Relaxed structures: In4Se3S

The amount of Bi in In4Se3S was varied, by putting it in place of one Se atom (site 2 of 3) in cells of 32 and 16 atoms. In each cell the atoms and the lattice relaxed.

Bi substituting for Se (site 2 of 3) in In4Se3S (P3m1), 8.33% Bi, spin-polarized, relaxed in PBE+D3(BJ) (GPAW):
{"group": "P3m1", "cell": {"a": 7.956, "c": 16.852}, "sites": [["Bi", "1a", 0, 0, 0.9407], ["In", "1a", 0, 0, 0.1686], ["In", "1a", 0, 0, 0.3336], ["In", "1b", "1/3", "2/3", 0.6667], ["In", "1b", "1/3", "2/3", 0.8323], ["In", "3d", 0.0013, 0.5006, 0.3304], ["In", "3d", 0.0024, 0.5012, 0.1647], ["In", "3d", 0.3245, 0.1622, 0.8286], ["In", "3d", 0.3354, 0.1677, 0.6637], ["S", "1b", "1/3", "2/3", 0.0958], ["S", "3d", 0.3323, 0.1661, 0.0992], ["Se", "1a", 0, 0, 0.5866], ["Se", "1b", "1/3", "2/3", 0.4088], ["Se", "3d", 0.0028, 0.5014, 0.586], ["Se", "3d", 0.3355, 0.1678, 0.4086], ["Se", "3d", 0.5016, 0.0032, 0.9077]]}

Bi substituting for Se (site 2 of 3) in In4Se3S (P3m1), 16.7% Bi, relaxed in PBE+D3(BJ) (GPAW):
16
Lattice="1.9813 -3.4317 0 -3.9626 0 0 0 0 -33.9804" pbc="T T T"
Se 0 -2.288 -32.533
In -1.981 -1.144 -31.221
In -1.981 -1.144 -28.441
Se 0 -2.288 -27.114
Se -1.981 -1.144 -24.117
In 0 -2.288 -22.804
In 0 -2.288 -20.017
S -1.981 -1.144 -18.865
Bi 0 -2.288 -15.778
In -1.981 -1.144 -13.846
In -1.981 -1.144 -11.066
Se 0 -2.288 -9.74
Se -1.981 -1.144 -6.74
In 0 -2.288 -5.423
In 0 -2.288 -2.637
S -1.981 -1.144 -1.501
